Relaxed structures from a DFT study of interstitial F in GeTe (R3m)

They can include metastable forms and reference structures, such as a clean host or a free molecule. Learned potentials proposed many of the starting structures, and made any amorphous part.

A periodic cell (FGe25Te25, charge -1), relaxed in r2SCAN+rVV10:
51
Lattice="0 0 -10.8076 10.4285 6.0209 -3.6025 0 -12.0418 -3.6025" pbc="T T T"
Ge 8.318 -4.846 -14.427
Ge 10.345 -1.184 -14.445
Te 2.111 -6.022 -12.958
Te 6.278 -6.044 -12.972
Te 4.193 -2.446 -12.958
Te 6.29 1.22 -13.007
Te 8.425 4.864 -12.994
Te 0.077 -9.596 -12.95
Te 8.342 -2.41 -12.924
Ge 6.315 3.643 -11.066
Ge 4.203 -0.031 -10.952
Ge 8.305 0.008 -10.861
Ge 4.131 -7.436 -10.75
Ge 2.098 -3.586 -10.83
Ge 6.23 -3.632 -10.824
Ge 10.399 -3.606 -10.847
Ge 10.395 3.599 -10.823
Te 4.267 2.459 -9.735
Te 6.27 -1.184 -9.351
Te 8.334 2.435 -9.37
Te 0.027 -4.776 -9.32
Te 4.184 -4.846 -9.329
Te 8.357 -4.792 -9.296
Te 2.159 -1.159 -9.343
Te 10.406 -1.171 -9.35
Te 10.417 6.011 -9.266
Te 1.944 -8.363 -9.203
Ge 2.038 -6.016 -7.261
Ge 6.288 -5.997 -7.283
Ge 4.147 -2.497 -7.233
Ge 8.373 -2.413 -7.225
Ge 10.399 1.187 -7.224
Ge 6.05 1.279 -7.152
Ge 8.365 4.828 -7.212
Ge 2.089 1.203 -7.058
F 4.135 2.382 -6.91
Te 4.201 -7.207 -5.805
Te 2.084 -3.62 -5.718
Te 6.309 -3.611 -5.712
Te 8.329 0.025 -5.727
Te 4.159 -0.16 -5.603
Te 6.378 3.683 -5.614
Ge 2.076 -8.392 -3.746
Ge 4.165 -4.855 -3.659
Ge 6.246 -1.251 -3.656
Ge 4.134 2.384 -3.704
Ge 8.377 2.423 -3.683
Ge 2.079 -1.236 -3.649
Te 2.092 1.205 -2.16
Te 0.027 -2.411 -2.098
Ge 0.061 0.031 -0.064

A periodic cell (FGe25Te25, charge +1), relaxed in r2SCAN+rVV10:
51
Lattice="0 0 -10.8076 10.4285 6.0209 -3.6025 0 -12.0418 -3.6025" pbc="T T T"
Te 8.38 -7.198 -16.545
Ge 10.412 -1.231 -14.444
Ge 8.231 -4.892 -14.327
Te 0.063 -9.608 -12.958
Te 2.079 -6.017 -12.952
Te 6.144 -6.014 -12.974
Te 4.151 -2.392 -12.987
Te 6.257 1.222 -12.974
Te 8.328 -2.429 -12.942
Ge 6.281 3.62 -10.988
Ge 4.12 -7.181 -10.853
Ge 10.395 -3.682 -10.871
Ge 6.227 -3.625 -10.879
Ge 8.301 -0.055 -10.863
Ge 4.179 -0.031 -10.903
Ge 2.097 -3.623 -10.802
Ge 10.311 3.543 -10.735
Ge 8.326 -7.231 -10.44
F 0.929 -11.504 -10.231
Te 4.269 2.465 -9.5
Te 2.114 -8.423 -9.383
Te 2.141 -1.163 -9.358
Te 8.29 2.303 -9.37
Te 0.013 -4.802 -9.332
Te 4.199 -4.808 -9.332
Te 8.323 -4.767 -9.252
Te 6.255 -1.214 -9.348
Te 9.792 5.65 -8.877
Ge 2.399 1.372 -7.522
Ge 2.057 -6.023 -7.271
Ge 6.27 1.13 -7.251
Ge 10.403 1.178 -7.276
Ge 6.275 -6.027 -7.23
Ge 4.144 -2.413 -7.241
Ge 8.346 -2.395 -7.2
Te 0.004 -7.255 -5.782
Te 4.188 -7.233 -5.772
Te 4.194 0.015 -5.778
Te 2.069 -10.846 -5.73
Te 2.064 -3.617 -5.738
Te 6.278 -3.608 -5.729
Te 8.361 0.02 -5.728
Te 6.206 3.582 -5.673
Ge 2.063 -8.41 -3.698
Ge 4.107 -4.829 -3.66
Ge 2.006 -1.2 -3.666
Ge 6.242 -1.237 -3.664
Ge 4.14 2.388 -3.64
Ge 8.346 2.429 -3.622
Te 0.032 -2.451 -2.048
Ge 0.045 0.026 -0.038

A periodic cell (FGe25Te25, atomic moments summing to 0.7 μB), relaxed in r2SCAN+rVV10:
51
Lattice="0 0 -10.8076 10.4285 6.0209 -3.6025 0 -12.0418 -3.6025" pbc="T T T"
Ge 10.405 -1.214 -14.439
Ge 8.299 -4.904 -14.315
Te 4.31 -9.55 -13.135
Te 0.06 -9.604 -12.98
Te 6.187 -6.018 -12.958
Te 4.15 -2.403 -12.963
Te 6.261 1.203 -12.953
Te 8.385 4.841 -12.955
Te 2.088 -6.029 -12.946
Te 8.335 -2.425 -12.93
Ge 6.324 3.649 -11.001
Ge 6.224 -3.619 -10.858
Ge 4.198 -0.013 -10.918
Ge 8.312 -0.04 -10.851
Ge 4.122 -7.212 -10.792
Ge 10.377 -3.7 -10.844
Ge 2.082 -3.608 -10.832
Ge 10.336 3.614 -10.716
F 0.975 -11.47 -10.376
Te 2.088 -8.438 -9.372
Te 2.144 -1.167 -9.377
Te 10.424 -1.226 -9.361
Te 8.313 2.343 -9.359
Te 0.008 -4.801 -9.33
Te 4.178 -4.806 -9.324
Te 8.296 -4.818 -9.281
Te 6.251 -1.203 -9.342
Te 9.884 5.705 -8.836
Ge 2.442 1.406 -7.575
Ge 2.048 -6.022 -7.258
Ge 10.41 1.173 -7.257
Ge 6.274 -6.034 -7.234
Ge 4.153 -2.428 -7.231
Ge 8.348 -2.416 -7.231
Ge 6.243 1.15 -7.193
Ge 8.206 4.734 -7.022
Te 4.163 0.002 -5.769
Te 4.17 -7.224 -5.749
Te 2.069 -3.614 -5.724
Te 6.276 -3.616 -5.724
Te 8.354 0.001 -5.723
Te 10.407 3.57 -5.681
Te 6.089 3.512 -5.549
Ge 2.084 -8.403 -3.715
Ge 6.24 -1.24 -3.654
Ge 4.126 -4.827 -3.647
Ge 1.987 -1.207 -3.642
Ge 4.16 2.398 -3.644
Ge 8.344 2.428 -3.633
Te 2.028 1.168 -2.1
Ge 0.067 0.036 -0.081

A periodic cell (FGe25Te25, charge +1), relaxed in r2SCAN+rVV10:
51
Lattice="0 0 -10.8076 10.4285 6.0209 -3.6025 0 -12.0418 -3.6025" pbc="T T T"
Te 8.306 -7.219 -16.6
Te 10.416 -3.611 -16.579
Ge 8.336 -4.858 -14.505
Te 8.422 -2.368 -13.106
Te 2.106 -6.02 -12.953
Te 4.224 -2.407 -12.962
Te 6.233 1.195 -12.957
Te 10.301 1.203 -12.992
Te 4.169 -9.633 -12.942
Te 6.287 -5.983 -12.947
Ge 6.56 -3.464 -11.135
Ge 0.016 -7.231 -10.994
Ge 8.285 0.035 -10.861
Ge 10.389 3.586 -10.891
Ge 4.159 -0.037 -10.845
Ge 6.257 3.588 -10.81
Ge 4.049 -7.31 -10.744
Ge 1.955 -3.696 -10.749
F 5.125 -4.171 -10.068
Te 2.022 -8.551 -9.384
Te 8.359 -4.814 -9.394
Te 2.061 -1.24 -9.351
Te 6.293 -1.195 -9.394
Te 10.416 5.993 -9.354
Te 6.223 -8.447 -9.348
Te 10.356 -1.258 -9.284
Te 8.355 2.406 -9.337
Te 3.515 -5.202 -8.894
Ge 0.009 -9.729 -7.258
Ge 6.167 -6.039 -7.279
Ge 4.115 -2.507 -7.278
Ge 2.035 1.126 -7.268
Ge 6.219 1.175 -7.286
Ge 8.297 -2.447 -7.24
Ge 8.312 4.796 -7.243
Ge 2.045 -6.062 -6.854
Te 4.163 -0.051 -5.796
Te 8.339 -0.026 -5.773
Te 4.183 -7.288 -5.666
Te 2.045 -3.585 -5.665
Te 6.222 -3.639 -5.733
Ge 4.207 -4.807 -3.654
Ge 6.228 -1.207 -3.705
Ge 4.143 2.366 -3.687
Ge 8.258 2.389 -3.666
Ge 10.402 5.979 -3.676
Ge 2.076 -8.432 -3.632
Ge 0.005 -4.847 -3.63
Ge 2.083 -1.211 -3.607
Te 0.009 -2.424 -2.135
Te 2.097 1.202 -2.137

A periodic cell (FGe25Te25, charge +1), relaxed in r2SCAN+rVV10:
51
Lattice="0 0 -10.8076 10.4285 6.0209 -3.6025 0 -12.0418 -3.6025" pbc="T T T"
Te 8.332 -7.171 -16.579
Ge 6.186 -8.451 -14.496
Ge 8.184 -4.842 -14.352
F 9.198 -1.942 -14.012
Te 2.15 -5.928 -13.145
Te 0.041 -9.562 -13.019
Te 4.139 -9.609 -12.984
Te 6.167 -6.093 -13.002
Te 10.37 -6.003 -12.98
Te 4.017 -2.363 -13.01
Te 6.211 1.225 -12.983
Te 10.412 1.226 -13.027
Te 7.694 -2.729 -12.516
Ge 0.274 -7.033 -11.169
Ge 2.026 -10.821 -10.877
Ge 4.143 -7.264 -10.883
Ge 8.293 -7.21 -10.911
Ge 2.002 -3.556 -10.897
Ge 10.334 -3.577 -10.908
Ge 4.116 0.018 -10.911
Ge 8.29 -0.017 -10.903
Ge 10.369 3.64 -10.913
Ge 6.221 -3.585 -10.49
Te 2.058 -8.393 -9.414
Te 6.242 -8.375 -9.369
Te 2.084 -1.18 -9.375
Te 10.384 -1.179 -9.375
Te 8.316 2.422 -9.418
Te 4.095 -4.81 -9.319
Te 8.343 -4.824 -9.294
Te 6.209 -1.124 -9.293
Ge 4.134 -9.613 -7.311
Ge 2.034 -6 -7.282
Ge 6.24 -5.954 -7.266
Ge 4.172 -2.378 -7.262
Ge 8.374 -2.346 -7.283
Ge 10.386 1.258 -7.339
Ge 6.238 1.252 -7.237
Te 2.043 -10.782 -5.824
Te 4.143 -7.168 -5.812
Te 2.074 -3.586 -5.811
Te 6.273 -3.553 -5.774
Te 4.162 0.037 -5.766
Te 8.378 0.057 -5.795
Te 10.396 3.649 -5.789
Ge 4.17 -4.756 -3.812
Ge 2.078 -8.425 -3.747
Ge 1.998 -1.17 -3.703
Ge 8.306 2.431 -3.675
Ge 0 -12.017 -3.648
Ge 6.121 -1.236 -3.551

A periodic cell (FGe25Te25, atomic moments summing to 0.7 μB), relaxed in r2SCAN+rVV10:
51
Lattice="0 0 -10.8076 10.4285 6.0209 -3.6025 0 -12.0418 -3.6025" pbc="T T T"
Ge 8.34 -4.819 -14.487
Ge 6.183 -1.173 -14.309
F 7.387 1.533 -14.029
Te 0.044 -9.64 -12.959
Te 2.122 -6.018 -12.966
Te 6.29 -6.028 -12.971
Te 4.173 -2.467 -12.971
Te 8.356 -2.404 -12.959
Te 8.36 4.77 -12.995
Te 4.153 -9.621 -12.89
Te 5.735 0.923 -12.448
Ge 0.016 -7.247 -10.865
Ge 6.273 -3.636 -10.876
Ge 10.412 -3.619 -10.878
Ge 8.29 0.003 -10.876
Ge 4.216 -7.239 -10.838
Ge 2.123 -3.667 -10.814
Ge 6.243 3.549 -10.849
Ge 4.075 -0.069 -10.636
Te 2.133 -8.434 -9.351
Te 0.057 -4.817 -9.398
Te 8.38 -4.825 -9.368
Te 4.225 -4.814 -9.338
Te 6.277 -1.238 -9.308
Te 8.328 2.382 -9.328
Te 1.952 -1.302 -9.181
Ge 2.113 -6.046 -7.289
Ge 0.028 -2.415 -7.274
Ge 4.22 -2.386 -7.259
Ge 8.39 -2.425 -7.27
Ge 2.141 1.188 -7.254
Ge 6.356 1.241 -7.309
Ge 8.392 4.835 -7.327
Ge 6.273 -6.026 -7.247
Te 2.044 -10.82 -5.779
Te 0.019 -7.21 -5.789
Te 2.134 -3.607 -5.776
Te 0.035 0.001 -5.767
Te 4.249 0.023 -5.765
Te 8.455 0.027 -5.843
Te 6.367 3.629 -5.775
Te 4.198 -7.224 -5.739
Te 6.309 -3.592 -5.748
Ge 8.728 2.557 -4.005
Ge 0.078 -4.839 -3.755
Ge 2.178 -1.164 -3.803
Ge 2.089 -8.438 -3.669
Ge 4.181 -4.851 -3.661
Ge 10.399 6.001 -3.615
Ge 4.163 2.344 -3.533
Te 0.175 -2.338 -2.338

A periodic cell (FGe25Te25, atomic moments summing to 0.7 μB), relaxed in r2SCAN+rVV10:
51
Lattice="0 0 -10.8076 10.4285 6.0209 -3.6025 0 -12.0418 -3.6025" pbc="T T T"
Te 10.368 -3.649 -16.521
Ge 8.406 -4.779 -14.503
Ge 6.246 -8.415 -14.449
Te 2.083 -6.021 -12.959
Te 6.29 -6.004 -12.972
Te 8.408 -2.394 -12.97
Te 10.427 1.203 -12.955
Te 4.191 -2.417 -12.943
Te 6.276 1.201 -12.941
Te 8.313 4.776 -12.9
Ge 4.237 -7.184 -11.008
Ge 0.005 -7.201 -10.918
Ge 2.029 -3.612 -10.867
Ge 4.151 -0.03 -10.865
Ge 8.326 -0.004 -10.847
Ge 10.423 3.636 -10.833
Ge 8.253 -7.234 -10.75
Ge 6.208 -3.694 -10.748
F 9.391 -4.162 -10.184
Te 2.226 -8.35 -9.526
Te 0.043 -11.989 -9.358
Te 4.094 -4.804 -9.386
Te 2.055 -1.195 -9.376
Te 4.165 2.403 -9.353
Te 6.254 -1.229 -9.348
Te 8.345 2.423 -9.337
Te 7.767 -5.156 -8.87
Ge 0.36 -9.416 -7.563
Ge 10.308 -6.018 -7.263
Ge 8.287 -2.504 -7.263
Ge 4.131 -2.404 -7.276
Ge 2.106 1.199 -7.315
Ge 6.228 1.156 -7.269
Ge 10.397 1.2 -7.267
Ge 2.041 -5.985 -7.211
Ge 6.098 -6.104 -7.024
Te 0.027 -7.199 -5.791
Te 4.168 -0.001 -5.752
Te 8.339 -0.035 -5.776
Te 6.229 3.537 -5.786
Te 2.092 -3.592 -5.732
Te 6.207 -3.611 -5.699
Te 10.415 3.616 -5.745
Te 3.992 -7.329 -5.565
Ge 2.065 -8.437 -3.651
Ge 8.322 2.38 -3.67
Ge 4.181 -4.831 -3.645
Ge 2.075 -1.212 -3.642
Ge 6.27 -1.215 -3.633
Ge 4.171 2.355 -3.605
Te 2.107 1.216 -2.182

A periodic cell (FGe25Te25, charge -1), relaxed in r2SCAN+rVV10:
51
Lattice="0 0 -10.8076 10.4285 6.0209 -3.6025 0 -12.0418 -3.6025" pbc="T T T"
Te 10.409 -3.611 -16.579
Te 8.327 -7.233 -16.51
Ge 10.407 -1.155 -14.573
Ge 6.262 -8.399 -14.518
Ge 8.402 -4.773 -14.488
Te 2.088 -5.998 -13.02
Te 6.315 -5.979 -13.015
Te 8.42 -2.371 -12.951
Te 10.417 1.203 -12.962
Te 4.202 -2.443 -12.932
Te 6.221 1.21 -12.946
Ge 4.2 -7.194 -11.09
Ge 2.045 -3.642 -10.857
Ge 4.134 -0.06 -10.86
Ge 8.279 -7.229 -10.805
Ge 6.22 -3.651 -10.806
Ge 8.25 0.02 -10.813
Ge 10.41 3.66 -10.833
Te 2.162 -8.364 -9.753
Te 6.208 -8.416 -9.376
Te 4.152 -4.846 -9.376
Te 4.181 2.413 -9.413
Te 0.061 -11.983 -9.346
Te 2.08 -1.247 -9.346
Te 6.227 -1.224 -9.319
Te 8.327 2.467 -9.329
Te 8.286 -4.84 -9.228
Te 10.255 -1.122 -9.192
Ge 2.106 1.185 -7.361
Ge 8.292 -2.417 -7.255
Ge 6.202 1.201 -7.259
Ge 10.349 1.211 -7.261
Ge 6.263 -6.006 -7.248
Ge 4.127 -2.427 -7.245
Ge 3.986 -9.638 -7.137
Ge 1.994 -6.133 -7.147
Ge 0.077 -9.59 -7.046
F 1.891 -8.567 -7.016
Te 4.154 0.009 -5.756
Te 8.29 0.029 -5.75
Te 4.202 -7.198 -5.667
Te 2.071 -3.626 -5.746
Te 6.236 -3.601 -5.71
Te 10.384 3.602 -5.712
Ge 2.063 -8.432 -3.696
Ge 4.195 -4.816 -3.715
Ge 2.043 -1.279 -3.595
Ge 6.277 -1.23 -3.62
Ge 8.284 2.393 -3.635
Ge 10.387 5.993 -3.645
Te 2.059 1.012 -1.964

A periodic cell (FGe25Te25, charge -1), relaxed in r2SCAN+rVV10:
51
Lattice="0 0 -10.8076 10.4285 6.0209 -3.6025 0 -12.0418 -3.6025" pbc="T T T"
Te 10.411 -3.62 -16.543
Te 8.307 -7.243 -16.354
Ge 10.412 -1.225 -14.499
Ge 4.212 -4.867 -14.444
Ge 8.319 -4.832 -14.443
Te 2.114 -6.059 -12.979
Te 4.233 -2.392 -13.003
Te 8.357 -2.38 -12.975
Te 6.284 -6.018 -12.921
Te 6.246 1.202 -12.919
Ge 4.12 -7.251 -10.896
Ge 6.259 -3.572 -10.898
Ge 10.426 -3.539 -10.939
Ge 4.099 -0.014 -10.875
Ge 2.096 -3.662 -10.847
Ge 8.32 0.051 -10.84
Ge 6.26 3.611 -10.845
Ge 10.405 3.589 -10.844
Te 2.088 -8.415 -9.381
Te 0.002 -4.812 -9.369
Te 8.387 -4.545 -9.416
Te 6.247 -1.17 -9.373
Te 4.242 -4.833 -9.349
Te 2.074 -1.224 -9.334
Te 4.154 2.389 -9.342
Te 8.36 2.42 -9.322
Ge 2.083 -6.022 -7.309
Ge 4.146 -2.418 -7.296
Ge 2.049 1.179 -7.286
Ge 6.22 1.169 -7.299
Ge 6.225 -6.111 -7.205
Ge 8.307 -2.377 -7.245
Ge 8.396 4.835 -6.857
Te 0.045 -7.192 -5.795
Te 2.121 -3.624 -5.776
Te 6.265 -3.615 -5.763
Te 4.192 -0.01 -5.788
Te 8.377 0.064 -5.752
Te 6.088 3.511 -5.792
Te 4.163 -7.234 -5.72
Te 0.01 -0.004 -5.744
F 8.433 4.835 -4.803
Ge 2.042 -8.493 -3.669
Ge 0.046 -4.845 -3.705
Ge 2.163 -1.252 -3.748
Ge 6.266 -1.204 -3.696
Ge 4.119 2.376 -3.638
Ge 8.236 2.446 -3.611
Ge 10.303 5.946 -3.616
Te 0.277 -2.519 -2.234
Te 2.056 1.177 -2.165

A periodic cell (FGe50Te50, charge -1), relaxed in r2SCAN+rVV10:
101
Lattice="10.4285 -6.0209 -7.205 0 12.0418 -7.205 10.4285 6.0209 7.205" pbc="T T T"
Ge 10.422 3.549 -10.824
Ge 8.353 7.151 -10.833
Ge 12.598 7.21 -10.694
F 14.646 8.42 -10.49
Te 10.392 -1.141 -9.394
Te 8.327 2.459 -9.363
Te 6.252 6.068 -9.368
Te 4.156 9.641 -9.395
Te 12.484 2.427 -9.349
Te 10.418 6.059 -9.339
Te 8.301 9.677 -9.348
Te 14.576 5.898 -9.218
Te 12.363 9.748 -9.236
Te 16.839 9.778 -9.206
Ge 10.442 1.135 -7.22
Ge 12.515 4.721 -7.214
Ge 8.336 4.765 -7.237
Ge 10.417 8.348 -7.23
Ge 14.594 8.316 -7.242
Ge 6.247 8.414 -7.204
Ge 8.308 11.991 -7.219
Ge 12.488 11.969 -7.213
Ge 16.695 11.981 -7.201
Te 10.448 -3.555 -5.775
Te 12.502 0.012 -5.761
Te 8.331 0.054 -5.751
Te 6.247 3.658 -5.766
Te 4.159 7.277 -5.752
Te 12.501 7.258 -5.754
Te 6.212 10.921 -5.75
Te 14.585 10.859 -5.773
Te 14.584 3.633 -5.728
Te 10.402 3.655 -5.742
Te 8.316 7.281 -5.74
Te 16.673 7.257 -5.748
Te 2.093 10.915 -5.749
Te 10.391 10.885 -5.744
Te 18.778 10.888 -5.739
Ge 6.243 -1.297 -3.66
Ge 4.16 2.343 -3.668
Ge 8.349 2.356 -3.663
Ge 2.054 5.956 -3.675
Ge 6.273 5.959 -3.67
Ge 10.446 5.962 -3.653
Ge 18.735 5.962 -3.655
Ge 14.594 13.163 -3.651
Ge 10.375 -1.244 -3.596
Ge 12.519 2.312 -3.63
Ge 16.663 2.312 -3.632
Ge 14.591 5.945 -3.637
Ge 4.161 9.525 -3.588
Ge 8.334 9.588 -3.606
Ge 12.507 9.578 -3.628
Ge 16.683 9.583 -3.628
Ge 10.396 13.163 -3.615
Ge 14.611 -1.46 -3.499
Ge 6.112 13.282 -3.472
Te 2.057 1.251 -2.203
Te 6.252 1.252 -2.201
Te 18.773 1.276 -2.153
Te 4.156 4.882 -2.206
Te 8.353 4.88 -2.182
Te 12.504 4.857 -2.167
Te 16.666 4.857 -2.167
Te 10.42 8.48 -2.156
Te 14.589 8.482 -2.155
Te 12.5 12.085 -2.16
Te 14.586 1.232 -2.148
Te 10.404 1.268 -2.149
Te 6.258 8.453 -2.143
Te 8.328 12.081 -2.114
Te 10.448 15.696 -2.143
Ge 6.292 3.547 -0.205
Ge 2.023 3.554 -0.215
Ge 4.159 -0.064 -0.11
Ge 10.393 3.536 -0.013
Ge 14.591 3.526 -0.04
Ge 18.783 3.546 -0.01
Ge 4.162 7.128 -0.017
Ge 8.31 7.153 -0.017
Ge 12.505 7.154 -0.037
Ge 16.684 7.151 -0.035
Ge 6.237 10.742 -0.011
Ge 10.41 10.784 -0.047
Ge 14.595 10.776 -0.036
Ge 8.339 14.366 -0.018
Ge 12.513 14.423 -0.001
Ge 10.439 18.008 -0.016
Te 4.146 2.483 1.074
Te 8.288 2.464 1.435
Te 6.238 6.032 1.442
Te 10.415 6.074 1.448
Te 14.588 6.067 1.437
Te 12.504 9.678 1.434
Te 12.493 2.466 1.46
Te 16.68 2.475 1.468
Te 8.339 9.675 1.457
Te 10.431 13.296 1.463
Ge 12.513 4.719 3.541
Ge 10.407 8.379 3.534
Ge 8.393 4.786 3.612

A periodic cell (FGe50Te50, charge +1), relaxed in r2SCAN+rVV10:
101
Lattice="10.4285 -6.0209 -7.205 0 12.0418 -7.205 10.4285 6.0209 7.205" pbc="T T T"
Ge 12.82 7.356 -11.135
Ge 10.307 3.52 -10.711
Ge 8.252 7.068 -10.666
F 11.312 6.592 -10.293
Te 10.414 -1.162 -9.354
Te 8.242 2.343 -9.358
Te 12.495 2.463 -9.352
Te 6.117 6.039 -9.358
Te 14.597 6.095 -9.405
Te 4.163 9.688 -9.368
Te 12.54 9.675 -9.414
Te 16.687 9.674 -9.371
Te 8.34 9.658 -9.34
Te 9.776 5.658 -8.803
Ge 8.357 11.962 -7.257
Ge 10.418 1.108 -7.249
Ge 12.492 4.798 -7.249
Ge 10.429 8.306 -7.234
Ge 6.205 8.372 -7.237
Ge 14.604 8.366 -7.239
Ge 12.518 11.974 -7.249
Ge 16.695 11.966 -7.209
Ge 8.32 4.798 -6.745
Te 10.44 -3.564 -5.792
Te 8.333 0.032 -5.759
Te 12.501 0.049 -5.77
Te 14.581 3.675 -5.789
Te 16.674 7.273 -5.762
Te 2.131 10.935 -5.792
Te 6.257 10.874 -5.78
Te 10.423 10.853 -5.796
Te 14.585 10.88 -5.758
Te 6.133 3.609 -5.68
Te 4.136 7.277 -5.749
Te 12.516 7.268 -5.747
Te 18.779 10.899 -5.73
Te 10.457 3.633 -5.631
Te 8.301 7.328 -5.645
Ge 16.691 2.333 -3.654
Ge 16.636 9.534 -3.652
Ge 14.549 13.197 -3.664
Ge 6.28 -1.29 -3.631
Ge 10.434 -1.297 -3.648
Ge 14.636 -1.23 -3.647
Ge 4.169 2.343 -3.6
Ge 12.545 2.322 -3.611
Ge 8.373 2.368 -3.644
Ge 14.6 5.948 -3.628
Ge 18.737 5.942 -3.619
Ge 2.075 5.971 -3.627
Ge 6.261 5.998 -3.616
Ge 10.484 5.996 -3.61
Ge 4.152 9.594 -3.641
Ge 8.343 9.631 -3.555
Ge 12.515 9.597 -3.618
Ge 6.281 13.192 -3.64
Ge 10.425 13.199 -3.637
Te 10.433 1.243 -2.174
Te 14.621 1.236 -2.156
Te 18.756 1.238 -2.164
Te 6.262 1.262 -2.172
Te 4.165 4.858 -2.163
Te 8.361 4.89 -2.181
Te 14.578 8.474 -2.151
Te 10.409 15.689 -2.171
Te 2.056 1.238 -2.144
Te 16.664 4.826 -2.144
Te 12.525 4.851 -2.14
Te 6.238 8.494 -2.145
Te 10.432 8.511 -2.123
Te 8.346 12.118 -2.133
Te 12.494 12.093 -2.148
Ge 4.216 -0.045 -0.087
Ge 10.44 3.544 -0.058
Ge 2.101 3.574 -0.075
Ge 6.371 3.609 -0.143
Ge 14.615 3.528 0.012
Ge 18.781 3.534 -0.041
Ge 12.508 7.145 -0.028
Ge 16.678 7.099 -0.037
Ge 4.162 7.179 -0.04
Ge 8.352 7.193 -0.031
Ge 6.275 10.783 -0.035
Ge 10.41 10.801 -0.01
Ge 14.502 10.799 -0.032
Ge 8.351 14.433 0.02
Ge 12.511 14.434 -0.012
Ge 10.447 18.015 -0.024
Te 4.289 2.523 1.293
Te 12.49 2.433 1.434
Te 8.358 2.451 1.406
Te 6.261 6.085 1.419
Te 10.426 6.064 1.441
Te 8.321 9.67 1.438
Te 16.705 2.428 1.476
Te 14.589 6.041 1.456
Te 12.477 9.679 1.458
Te 10.419 13.329 1.481
Ge 8.339 4.746 3.548
Ge 12.5 4.748 3.576
Ge 10.414 8.352 3.574

A periodic cell (FGe50Te50, atomic moments summing to 0.7 μB), relaxed in r2SCAN+rVV10:
101
Lattice="10.4285 -6.0209 -7.205 0 12.0418 -7.205 10.4285 6.0209 7.205" pbc="T T T"
Ge 12.872 7.388 -11.193
Ge 10.317 3.584 -10.683
Ge 8.296 7.055 -10.651
F 11.296 6.632 -10.575
Te 14.576 6.101 -9.41
Te 4.163 9.681 -9.362
Te 12.536 9.667 -9.42
Te 16.678 9.679 -9.373
Te 10.406 -1.153 -9.345
Te 8.264 2.381 -9.317
Te 12.49 2.474 -9.344
Te 6.138 6.048 -9.336
Te 8.342 9.662 -9.339
Te 9.879 5.747 -8.807
Ge 8.365 11.965 -7.256
Ge 10.427 1.129 -7.226
Ge 12.538 4.782 -7.24
Ge 10.423 8.31 -7.24
Ge 6.232 8.35 -7.22
Ge 14.605 8.369 -7.244
Ge 12.515 11.972 -7.236
Ge 16.706 11.963 -7.198
Ge 8.287 4.699 -6.92
Te 10.42 -3.536 -5.821
Te 12.511 0.048 -5.765
Te 14.604 3.671 -5.754
Te 12.518 7.271 -5.756
Te 16.674 7.28 -5.755
Te 2.152 10.932 -5.819
Te 6.261 10.883 -5.779
Te 10.421 10.865 -5.774
Te 8.327 0.048 -5.744
Te 10.472 3.647 -5.668
Te 4.138 7.277 -5.736
Te 8.306 7.281 -5.683
Te 14.586 10.882 -5.746
Te 18.785 10.9 -5.717
Te 6.027 3.567 -5.576
Ge 10.432 -1.299 -3.651
Ge 8.39 2.361 -3.654
Ge 14.559 13.18 -3.652
Ge 6.281 -1.298 -3.633
Ge 14.635 -1.224 -3.65
Ge 4.184 2.345 -3.606
Ge 12.548 2.33 -3.629
Ge 16.684 2.353 -3.644
Ge 2.068 5.973 -3.623
Ge 6.265 5.978 -3.64
Ge 10.484 5.984 -3.644
Ge 14.602 5.953 -3.631
Ge 18.74 5.962 -3.605
Ge 16.651 9.549 -3.616
Ge 4.147 9.589 -3.642
Ge 8.348 9.608 -3.596
Ge 12.519 9.59 -3.612
Ge 6.28 13.189 -3.642
Ge 10.428 13.184 -3.634
Te 10.443 1.246 -2.169
Te 6.282 1.262 -2.174
Te 4.156 4.872 -2.157
Te 8.372 4.897 -2.2
Te 12.526 4.864 -2.152
Te 6.236 8.497 -2.164
Te 10.399 15.689 -2.156
Te 2.025 1.234 -2.114
Te 14.618 1.241 -2.149
Te 18.736 1.242 -2.143
Te 16.664 4.853 -2.142
Te 10.43 8.505 -2.138
Te 14.579 8.471 -2.134
Te 8.337 12.109 -2.136
Te 12.494 12.091 -2.149
Ge 6.386 3.616 -0.182
Ge 4.23 -0.047 -0.115
Ge 10.445 3.544 -0.06
Ge 2.104 3.57 -0.105
Ge 18.771 3.556 -0.06
Ge 14.618 3.525 0.004
Ge 12.495 7.143 -0.018
Ge 16.638 7.139 0.024
Ge 4.171 7.182 -0.043
Ge 8.354 7.202 -0.038
Ge 6.272 10.79 -0.038
Ge 10.41 10.819 -0.009
Ge 14.515 10.752 0.036
Ge 8.351 14.434 0.012
Ge 12.518 14.423 -0.016
Te 4.323 2.547 1.248
Te 12.495 2.436 1.444
Te 8.357 2.465 1.401
Te 6.268 6.092 1.418
Te 10.412 6.065 1.449
Te 8.324 9.687 1.445
Te 16.704 2.436 1.476
Te 14.559 6.032 1.478
Te 12.442 9.673 1.487
Te 10.42 13.337 1.482
Ge 8.338 4.747 3.56
Ge 12.496 4.753 3.601
Ge 10.408 8.348 3.603
Ge 10.457 5.987 7.166
